Cu2HgPbSeTe3 (Cm)

Cu2HgPbSeTe3 was modelled from Cu2HgGeSTe3 (Cm) by replacing S by Se, then replacing Ge by Pb.

We optimised the atoms and lattice with plane-wave r2SCAN in VASP, keeping the symmetry. We then ran the hybrid HSE06 (VASP) on the result. For comparison we relaxed it with PBEsol (GPAW) and the machine-learned potential SevenNet-0.

Computing times, on virtual CPUs of a shared AMD EPYC server
Method | k-points | One run
r2SCAN (VASP) | 7×7×6 | not given
r2SCAN (GPAW) | 7×7×6 | 6.7 min on 8 CPUs
PBEsol (GPAW) | 7×7×6 | 2 min on 8 CPUs
rSCAN (VASP) | 7×7×6 | not given
HSE06 (VASP) | 6×6×6 | not given
HSEsol (VASP) | 4×4×4 | not given
SevenNet-0 | n/a | under 1 s on 1 CPU
One run is the wall time to compute the 8-atom cell from scratch, at fixed geometry with those k-points, plus any analysis of its bands, orbitals and charges, which differs between methods. HSE06 (VASP) takes its exact exchange from every second k-point along each axis.

HSE06 tends to make a metal's bands too wide and its moments too large, so a GGA is often nearer to measurement. The density of states is a broadened average over interpolated bands, and can be 20% or more from the value at the Fermi level itself.

The crystal is monoclinic, Cm (No. 8), with a = 8.784 Å, b = 8.757 Å, c = 7.573 Å, β = 125.3°. Its sites are Se 2a (0.107, 0, 0.190); Cu 4b (0.498, 0.263, 0.990); Pb 2a (0.004, 0, 0.472); Te 2a (0.595, 0, 0.185), 4b (0.140, 0.256, 0.774); Hg 2a (0.485, 0, 0.471).

Property | r2SCAN | HSE06 | PBEsol | SevenNet-0
Formation energy (eV/atom) | −0.183 | n/a | −0.104 | −0.181
Volume per atom (Å³) | 29.70 | n/a | 28.86 | 31.30
Bulk modulus (GPa) | n/a | n/a | n/a | 39
Density of states at E_F (states/eV per atom) | 0.24 | 0.09 | 0.27 | n/a

It has no band gap in r2SCAN, and the states at the Fermi level are mainly Te p and Cu d. It has none in HSE06 either.

At 0 K, SevenNet-0 finds no imaginary vibration in a supercell of 64 atoms.